Relaxed structures: NbW3S4Se4

In NbW3S4Se4, every W atom was replaced by Mo, Sn or Re. Each began in the structure of NbW3S4Se4, and the atoms and the lattice relaxed within its symmetry.

NbMo3S4Se4 (Pm), relaxed in PBE+D3(BJ) (GPAW):
{"group": "Pm", "cell": {"a": 5.636, "b": 3.253, "c": 12.261, "beta": 90.03}, "sites": [["Mo", "1a", 0.3346, 0, 0.0053], ["Mo", "1a", 0.663, 0, 0.495], ["Mo", "1b", 0.8285, 0.5, 0.005], ["Nb", "1b", 0.1746, 0.5, 0.4946], ["S", "1a", 0.3386, 0, 0.6231], ["S", "1a", 0.3394, 0, 0.3667], ["S", "1a", 0.6653, 0, 0.1284], ["S", "1b", 0.8306, 0.5, 0.3719], ["Se", "1a", 0.6643, 0, 0.8663], ["Se", "1b", 0.1646, 0.5, 0.1418], ["Se", "1b", 0.165, 0.5, 0.8686], ["Se", "1b", 0.8315, 0.5, 0.6333]]}
